Relaxed structures: Ga5AlAs2Sb4

One point defect at a time was put into Ga5AlAs2Sb4: Ga vacancy (site 5 of 5); Ga-on-As antisite (next to 4 Ga); H interstitial. The perfect cell has 36 atoms. Its lattice was held, and the atoms relaxed.

Ga5AlAs2Sb4 (Cm), relaxed in r2SCAN:
{"group": "Cm", "cell": {"a": 15.714, "b": 4.22, "c": 10.086, "beta": 105.95}, "sites": [["Al", "2a", 0.4435, 0.5, 0.3733], ["As", "2a", 0.2657, 0.5, 0.9056], ["As", "2a", 0.428, 0, 0.2316], ["Ga", "2a", 0.0498, 0.5, 0.1181], ["Ga", "2a", 0.117, 0.5, 0.7333], ["Ga", "2a", 0.2234, 0, 0.4441], ["Ga", "2a", 0.2816, 0, 0.0493], ["Ga", "2a", 0.3833, 0.5, 0.7825], ["Sb", "2a", 0.0983, 0, 0.5705], ["Sb", "2a", 0.1528, 0, 0.1778], ["Sb", "2a", 0.3222, 0.5, 0.5124], ["Sb", "2a", 0.4846, 0, 0.8512]]}

Ga5AlAs2Sb4 (Cm), relaxed in PBEsol:
{"group": "Cm", "cell": {"a": 15.658, "b": 4.21, "c": 10.054, "beta": 105.9}, "sites": [["Al", "2a", 0.4443, 0.5, 0.3734], ["As", "2a", 0.2658, 0.5, 0.9064], ["As", "2a", 0.4279, 0, 0.2319], ["Ga", "2a", 0.0493, 0.5, 0.118], ["Ga", "2a", 0.1174, 0.5, 0.7342], ["Ga", "2a", 0.2229, 0, 0.4435], ["Ga", "2a", 0.2821, 0, 0.0492], ["Ga", "2a", 0.3827, 0.5, 0.7819], ["Sb", "2a", 0.0984, 0, 0.5714], ["Sb", "2a", 0.1526, 0, 0.1771], ["Sb", "2a", 0.3223, 0.5, 0.512], ["Sb", "2a", 0.4845, 0, 0.8507]]}

Ga5AlAs2Sb4 (Cm), relaxed in r2SCAN+D4:
{"group": "Cm", "cell": {"a": 15.649, "b": 4.202, "c": 10.044, "beta": 105.96}, "sites": [["Al", "2a", 0.4435, 0.5, 0.3731], ["As", "2a", 0.2657, 0.5, 0.9057], ["As", "2a", 0.4279, 0, 0.2315], ["Ga", "2a", 0.0498, 0.5, 0.1183], ["Ga", "2a", 0.1169, 0.5, 0.7334], ["Ga", "2a", 0.2234, 0, 0.4441], ["Ga", "2a", 0.2816, 0, 0.0492], ["Ga", "2a", 0.3833, 0.5, 0.7826], ["Sb", "2a", 0.0982, 0, 0.5705], ["Sb", "2a", 0.1529, 0, 0.1777], ["Sb", "2a", 0.3224, 0.5, 0.5125], ["Sb", "2a", 0.4846, 0, 0.8512]]}

A neutral Ga vacancy (site 5 of 5) in Ga5AlAs2Sb4 (Cm), 36-atom cell, relaxed in r2SCAN:
35
Lattice="-2.7712 0 9.6977 -7.8569 -6.3303 0.0005 7.8569 -6.3303 -0.0005" pbc="T T T"
Ga 4.281 -8.45 0.492
Ga 4.281 -4.211 0.492
Ga -3.53 -6.33 0.56
Ga 0.457 -10.474 1.149
Ga 0.457 -2.187 1.149
Sb 1.835 -8.213 1.595
Sb 1.835 -4.448 1.595
Sb -5.96 -6.33 1.724
As -1.63 -6.33 2.127
As -1.773 -10.525 2.254
As -1.773 -2.136 2.254
Al -1.942 -8.345 3.553
Al 5.942 -6.33 3.594
Al -1.942 -4.316 3.553
Ga 2.226 -8.406 4.238
Ga 2.226 -4.254 4.238
Ga -5.606 -6.33 4.309
Sb 3.639 -6.33 4.947
Sb -4.228 -8.435 4.972
Sb -4.228 -4.225 4.972
Sb -0.074 -8.416 5.526
Sb -7.916 -6.33 5.541
Sb -0.074 -4.244 5.526
Ga -0.171 -10.536 7.111
Ga -0.171 -2.125 7.111
Ga -0.21 -6.33 7.17
Ga 3.85 -6.33 7.577
Ga -3.972 -8.375 7.65
Ga -3.972 -4.285 7.65
Sb -2.585 -10.539 8.248
Sb -2.585 -2.121 8.248
Sb -2.469 -6.33 8.627
As -6.189 -8.425 8.799
As 1.7 -6.33 8.784
As -6.189 -4.235 8.799

A neutral Ga vacancy (site 5 of 5) in Ga5AlAs2Sb4 (Cm), 36-atom cell, relaxed in PBEsol:
35
Lattice="-2.7578 0 9.6689 -7.829 -6.3151 -0.0025 7.829 -6.3151 0.0025" pbc="T T T"
Ga 4.253 -8.424 0.497
Ga 4.253 -4.207 0.497
Ga -3.505 -6.315 0.57
Ga 0.461 -10.434 1.155
Ga 0.461 -2.196 1.155
Sb 1.797 -8.127 1.57
Sb 1.797 -4.503 1.57
Sb -5.94 -6.315 1.713
As -1.537 -6.315 2.069
As -1.77 -10.493 2.249
As -1.77 -2.137 2.249
Al -1.928 -8.305 3.531
Al -1.928 -4.325 3.531
Al 5.929 -6.315 3.582
Ga 2.211 -8.389 4.212
Ga 2.211 -4.242 4.212
Ga -5.594 -6.315 4.292
Sb 3.628 -6.315 4.928
Sb -4.209 -8.415 4.952
Sb -4.209 -4.215 4.952
Sb -0.076 -8.39 5.511
Sb -7.892 -6.315 5.53
Sb -0.076 -4.241 5.511
Ga -0.164 -10.506 7.097
Ga -0.164 -2.124 7.097
Ga -0.221 -6.315 7.168
Ga -3.956 -8.343 7.626
Ga 3.839 -6.315 7.555
Ga -3.956 -4.287 7.626
Sb -2.57 -10.506 8.225
Sb -2.57 -2.124 8.225
Sb -2.448 -6.315 8.665
As -6.164 -8.406 8.781
As 1.7 -6.315 8.762
As -6.164 -4.224 8.781

A neutral Ga vacancy (site 5 of 5) in Ga5AlAs2Sb4 (Cm), 36-atom cell, relaxed in r2SCAN+D4:
35
Lattice="-2.7608 0 9.6567 -7.8244 -6.3028 0.0013 7.8244 -6.3028 -0.0013" pbc="T T T"
Ga 4.259 -8.411 0.489
Ga 4.259 -4.194 0.489
Ga -3.514 -6.303 0.557
Ga 0.456 -10.425 1.148
Ga 0.456 -2.18 1.148
Sb 1.818 -8.158 1.581
Sb 1.818 -4.448 1.581
Sb -5.934 -6.303 1.716
As -1.61 -6.303 2.108
As -1.768 -10.479 2.245
As -1.768 -2.127 2.245
Al -1.932 -8.306 3.535
Al -1.932 -4.3 3.535
Al 5.918 -6.303 3.577
Ga 2.216 -8.371 4.216
Ga 2.216 -4.234 4.216
Ga -5.583 -6.303 4.292
Sb 3.625 -6.303 4.924
Sb -4.208 -8.399 4.952
Sb -4.208 -4.207 4.952
Sb -0.075 -8.379 5.502
Sb -7.886 -6.303 5.519
Sb -0.075 -4.227 5.502
Ga -0.171 -10.49 7.082
Ga -0.212 -6.303 7.142
Ga -0.171 -2.116 7.082
Ga 3.833 -6.303 7.545
Ga -3.956 -8.335 7.621
Ga -3.956 -4.27 7.621
Sb -2.574 -10.492 8.214
Sb -2.574 -2.114 8.214
Sb -2.455 -6.303 8.608
As 1.693 -6.303 8.747
As -6.165 -8.389 8.764
As -6.165 -4.216 8.764

A neutral Ga-on-As antisite (next to 4 Ga) in Ga5AlAs2Sb4 (Cm), 36-atom cell, relaxed in r2SCAN:
36
Lattice="-2.7712 0 9.6977 -7.8569 -6.3303 0.0005 7.8569 -6.3303 -0.0005" pbc="T T T"
Ga 4.281 -8.415 0.43
Ga 4.281 -4.246 0.43
Ga -3.562 -6.33 0.468
Ga 0.438 -10.549 1.143
Ga 0.438 -2.111 1.143
Ga 0.459 -6.33 1.151
Sb 1.917 -8.459 1.727
Sb -5.943 -6.33 1.718
Sb 1.917 -4.202 1.727
As -1.775 -10.543 2.236
As -1.772 -6.33 2.247
As -1.775 -2.118 2.236
Al -1.919 -8.443 3.613
Al 5.948 -6.33 3.585
Al -1.919 -4.217 3.613
Ga 2.264 -8.424 4.321
Ga -5.582 -6.33 4.307
Ga 2.264 -4.236 4.321
Sb -4.216 -8.446 4.971
Sb 3.676 -6.33 4.967
Sb -4.216 -4.214 4.971
Sb -0.043 -8.416 5.549
Sb -7.899 -6.33 5.531
Sb -0.043 -4.245 5.549
Ga -0.162 -10.54 7.115
Ga -0.162 -2.12 7.115
Ga -0.215 -6.33 7.182
Ga -4.019 -8.464 7.602
Ga 3.8 -6.33 7.618
Ga -4.019 -4.196 7.602
Sb -2.565 -10.565 8.237
Sb -2.629 -6.33 8.243
Sb -2.565 -2.096 8.237
As -6.188 -8.436 8.797
Ga 1.687 -6.33 8.779
As -6.188 -4.225 8.797

A neutral Ga-on-As antisite (next to 4 Ga) in Ga5AlAs2Sb4 (Cm), 36-atom cell, relaxed in PBEsol:
36
Lattice="-2.7578 0 9.6689 -7.829 -6.3151 -0.0025 7.829 -6.3151 0.0025" pbc="T T T"
Ga 4.268 -8.39 0.431
Ga 4.268 -4.241 0.431
Ga -3.548 -6.315 0.46
Ga 0.435 -10.524 1.141
Ga 0.458 -6.315 1.147
Ga 0.435 -2.107 1.141
Sb 1.911 -8.438 1.722
Sb -5.921 -6.315 1.71
Sb 1.911 -4.192 1.722
As -1.775 -10.517 2.226
As -1.768 -6.315 2.236
As -1.775 -2.114 2.226
Al -1.903 -8.424 3.601
Al 5.936 -6.315 3.573
Al -1.903 -4.207 3.601
Ga 2.256 -8.403 4.309
Ga -5.559 -6.315 4.292
Ga 2.256 -4.227 4.309
Sb -4.196 -8.427 4.957
Sb 3.671 -6.315 4.954
Sb -4.196 -4.203 4.957
Sb -0.044 -8.391 5.536
Sb -7.871 -6.315 5.516
Sb -0.044 -4.239 5.536
Ga -0.155 -10.512 7.094
Ga -0.155 -2.118 7.094
Ga -0.205 -6.315 7.168
Ga -4.003 -8.447 7.579
Ga 3.779 -6.315 7.595
Ga -4.003 -4.183 7.579
Sb -2.552 -10.543 8.211
Sb -2.619 -6.315 8.216
Sb -2.552 -2.087 8.211
As -6.165 -8.421 8.773
Ga 1.677 -6.315 8.76
As -6.165 -4.21 8.773

A neutral Ga-on-As antisite (next to 4 Ga) in Ga5AlAs2Sb4 (Cm), 36-atom cell, relaxed in r2SCAN+D4:
36
Lattice="-2.7608 0 9.6567 -7.8244 -6.3028 0.0013 7.8244 -6.3028 -0.0013" pbc="T T T"
Ga 4.263 -8.378 0.426
Ga 4.263 -4.227 0.426
Ga -3.547 -6.303 0.466
Ga 0.435 -10.504 1.139
Ga 0.457 -6.303 1.147
Ga 0.435 -2.102 1.139
Sb 1.911 -8.422 1.718
Sb -5.917 -6.303 1.71
Sb 1.911 -4.184 1.718
As -1.771 -10.497 2.226
As -1.766 -6.303 2.237
As -1.771 -2.109 2.226
Al -1.91 -8.407 3.597
Al 5.923 -6.303 3.567
Al -1.91 -4.199 3.597
Ga 2.253 -8.387 4.302
Ga -5.559 -6.303 4.289
Ga 2.253 -4.219 4.302
Sb 3.662 -6.303 4.947
Sb -4.197 -8.41 4.951
Sb -4.197 -4.196 4.951
Sb -0.045 -8.378 5.527
Sb -7.868 -6.303 5.508
Sb -0.045 -4.228 5.527
Ga -0.161 -10.494 7.086
Ga -0.161 -2.111 7.086
Ga -0.214 -6.303 7.155
Ga -4.004 -8.429 7.57
Ga 3.782 -6.303 7.587
Ga -4.004 -4.177 7.57
Sb -2.555 -10.52 8.201
Sb -2.619 -6.303 8.207
Sb -2.555 -2.086 8.201
Ga 1.678 -6.303 8.745
As -6.164 -8.399 8.762
As -6.164 -4.207 8.762

A neutral H interstitial in Ga5AlAs2Sb4 (Cm), 36-atom cell, relaxed in r2SCAN:
37
Lattice="-2.7712 0 9.6977 -7.8569 -6.3303 0.0005 7.8569 -6.3303 -0.0005" pbc="T T T"
Ga 4.233 -8.44 0.409
Ga -3.485 -6.316 0.578
Ga 4.372 -4.235 0.578
Ga 0.519 -2.11 1.032
Ga 0.363 -10.547 1.193
Ga 0.363 -6.334 1.193
Sb 1.873 -8.44 1.718
Sb -5.946 -6.31 1.679
Sb 1.911 -4.24 1.679
As -1.739 -2.11 2.001
As -1.787 -10.682 2.395
As -1.787 -6.199 2.395
Al -1.928 -8.44 3.523
Al 5.896 -6.873 3.886
Al -1.961 -3.678 3.886
Ga 2.193 -8.44 4.327
Ga -5.591 -6.366 4.263
Ga 2.266 -4.185 4.263
H -2.12 -2.11 4.784
Sb -4.195 -8.44 4.963
Sb 3.56 -6.32 4.964
Sb -4.297 -4.23 4.965
Sb -0.121 -8.44 5.539
Sb -7.844 -6.346 5.587
Sb 0.013 -4.204 5.586
Ga -0.206 -10.554 7.13
Ga -0.206 -6.327 7.13
Ga -0.07 -2.11 7.179
Ga -4.012 -8.44 7.595
Ga 3.815 -6.34 7.57
Ga -4.042 -4.211 7.571
Sb -2.555 -2.11 8.153
Sb -2.613 -10.567 8.275
Sb -2.613 -6.313 8.275
As 1.648 -6.314 8.784
As -6.209 -4.236 8.785
As -6.138 -8.44 8.88

A neutral H interstitial in Ga5AlAs2Sb4 (Cm), 36-atom cell, relaxed in PBEsol:
37
Lattice="-2.7578 0 9.6689 -7.829 -6.3151 -0.0025 7.829 -6.3151 0.0025" pbc="T T T"
Ga 4.209 -8.42 0.402
Ga -3.466 -6.295 0.582
Ga 4.363 -4.23 0.585
Ga 0.521 -2.105 1.008
Ga 0.355 -10.524 1.198
Ga 0.355 -6.316 1.198
Sb 1.859 -8.42 1.712
Sb -5.924 -6.296 1.663
Sb 1.905 -4.229 1.665
As -1.733 -2.105 1.984
As -1.787 -10.682 2.413
As -1.787 -6.158 2.413
Al -1.914 -8.42 3.508
Al 5.883 -6.841 3.864
Al -1.947 -3.685 3.862
Ga -5.57 -6.358 4.241
Ga 2.259 -4.167 4.244
Ga 2.189 -8.42 4.315
H -2.114 -2.105 4.793
Sb 3.549 -6.301 4.944
Sb -4.28 -4.224 4.941
Sb -4.171 -8.42 4.952
Sb -0.123 -8.42 5.526
Sb -7.815 -6.33 5.57
Sb 0.014 -4.195 5.572
Ga -0.204 -10.529 7.113
Ga -0.204 -6.311 7.113
Ga -0.056 -2.105 7.159
Ga 3.804 -6.322 7.542
Ga -4.025 -4.203 7.54
Ga -3.992 -8.42 7.575
Sb -2.542 -2.105 8.104
Sb -2.602 -10.544 8.256
Sb -2.602 -6.297 8.256
As 1.645 -6.296 8.76
As -6.184 -4.229 8.758
As -6.109 -8.42 8.869

A neutral H interstitial in Ga5AlAs2Sb4 (Cm), 36-atom cell, relaxed in r2SCAN+D4:
37
Lattice="-2.7608 0 9.6567 -7.8244 -6.3028 0.0013 7.8244 -6.3028 -0.0013" pbc="T T T"
Ga 4.213 -8.404 0.401
Ga -3.469 -6.284 0.577
Ga 4.355 -4.22 0.576
Ga 0.516 -2.101 1.023
Ga 0.36 -10.503 1.192
Ga 0.36 -6.304 1.192
Sb 1.865 -8.404 1.709
Sb -5.919 -6.284 1.672
Sb 1.906 -4.22 1.671
As -1.733 -2.101 1.985
As -1.781 -10.643 2.392
As -1.781 -6.164 2.392
Al -1.92 -8.404 3.511
Al 5.874 -6.834 3.858
Al -1.95 -3.671 3.86
Ga -5.571 -6.339 4.247
Ga 2.254 -4.166 4.246
Ga 2.184 -8.404 4.309
H -2.11 -2.101 4.762
Sb -4.176 -8.404 4.946
Sb 3.548 -6.291 4.94
Sb -4.276 -4.214 4.941
Sb -0.123 -8.404 5.517
Sb -7.815 -6.318 5.564
Sb 0.01 -4.187 5.563
Ga -0.208 -10.509 7.099
Ga -0.208 -6.299 7.099
Ga -0.067 -2.101 7.149
Ga 3.798 -6.312 7.537
Ga -4.026 -4.193 7.538
Ga -3.997 -8.404 7.568
Sb -2.544 -2.101 8.112
Sb -2.603 -10.522 8.241
Sb -2.603 -6.285 8.241
As 1.639 -6.286 8.746
As -6.185 -4.219 8.747
As -6.113 -8.404 8.852
